Relaxed structures: AlB7N8

Hydrostatic pressure was applied to AlB7N8. The atoms and the lattice relaxed at each pressure.

AlB7N8 (Cm), unstable to distortion according to a learned potential, relaxed in PBE+D3(BJ) (VASP):
{"group": "Cm", "cell": {"a": 14.201, "b": 2.566, "c": 8.843, "beta": 108.99}, "sites": [["Al", "2a", 0.3173, 0.5, 0.9953], ["B", "2a", 0.1213, 0.5, 0.2216], ["B", "2a", 0.1239, 0, 0.4713], ["B", "2a", 0.1324, 0.5, 0.7236], ["B", "2a", 0.1336, 0, 0.9812], ["B", "2a", 0.3676, 0, 0.7539], ["B", "2a", 0.3826, 0, 0.2949], ["B", "2a", 0.4084, 0.5, 0.5448], ["N", "2a", 0.121, 0, 0.1377], ["N", "2a", 0.1238, 0.5, 0.3886], ["N", "2a", 0.1283, 0, 0.641], ["N", "2a", 0.1425, 0.5, 0.8994], ["N", "2a", 0.3431, 0, 0.1288], ["N", "2a", 0.346, 0.5, 0.8134], ["N", "2a", 0.4016, 0.5, 0.3812], ["N", "2a", 0.4066, 0, 0.6233]]}

AlB7N8 (Cm), at 1 GPa, relaxed in PBE+D3(BJ) (VASP):
{"group": "Cm", "cell": {"a": 13.708, "b": 2.564, "c": 8.875, "beta": 109.33}, "sites": [["Al", "2a", 0.3195, 0.5, 0.9962], ["B", "2a", 0.1202, 0.5, 0.2219], ["B", "2a", 0.1243, 0, 0.472], ["B", "2a", 0.1313, 0, 0.9809], ["B", "2a", 0.1314, 0.5, 0.7234], ["B", "2a", 0.3697, 0, 0.755], ["B", "2a", 0.3826, 0, 0.2946], ["B", "2a", 0.4062, 0.5, 0.5426], ["N", "2a", 0.1192, 0, 0.1376], ["N", "2a", 0.1243, 0.5, 0.3894], ["N", "2a", 0.1283, 0, 0.6413], ["N", "2a", 0.1407, 0.5, 0.8989], ["N", "2a", 0.3477, 0, 0.129], ["N", "2a", 0.3499, 0.5, 0.8163], ["N", "2a", 0.3995, 0.5, 0.3802], ["N", "2a", 0.4051, 0, 0.6207]]}

AlB7N8 (Cm), at 2 GPa, relaxed in PBE+D3(BJ) (VASP):
{"group": "Cm", "cell": {"a": 13.223, "b": 2.562, "c": 8.919, "beta": 109.79}, "sites": [["Al", "2a", 0.3238, 0.5, 0.9977], ["B", "2a", 0.1197, 0.5, 0.2232], ["B", "2a", 0.1246, 0, 0.4733], ["B", "2a", 0.1297, 0, 0.9814], ["B", "2a", 0.1304, 0.5, 0.7239], ["B", "2a", 0.3716, 0, 0.7555], ["B", "2a", 0.3819, 0, 0.2933], ["B", "2a", 0.4009, 0.5, 0.5382], ["N", "2a", 0.1188, 0, 0.1388], ["N", "2a", 0.1246, 0.5, 0.3907], ["N", "2a", 0.1281, 0, 0.6421], ["N", "2a", 0.1394, 0.5, 0.8993], ["N", "2a", 0.3553, 0.5, 0.8198], ["N", "2a", 0.3558, 0, 0.1296], ["N", "2a", 0.3948, 0.5, 0.3774], ["N", "2a", 0.4006, 0, 0.6157]]}

AlB7N8 (Cm), at 4 GPa, relaxed in PBE+D3(BJ) (VASP):
{"group": "Cm", "cell": {"a": 12.552, "b": 2.558, "c": 8.96, "beta": 110.66}, "sites": [["Al", "2a", 0.1679, 0, 0.9993], ["B", "2a", 0.1108, 0, 0.4703], ["B", "2a", 0.1197, 0.5, 0.7097], ["B", "2a", 0.1256, 0.5, 0.2447], ["B", "2a", 0.3705, 0, 0.2745], ["B", "2a", 0.3716, 0.5, 0.0165], ["B", "2a", 0.3757, 0.5, 0.5248], ["B", "2a", 0.3815, 0, 0.7749], ["N", "2a", 0.1096, 0.5, 0.3934], ["N", "2a", 0.1149, 0, 0.6288], ["N", "2a", 0.1281, 0.5, 0.8675], ["N", "2a", 0.1347, 0, 0.1752], ["N", "2a", 0.3605, 0, 0.0985], ["N", "2a", 0.3725, 0.5, 0.356], ["N", "2a", 0.3757, 0, 0.607], ["N", "2a", 0.3808, 0.5, 0.8589]]}
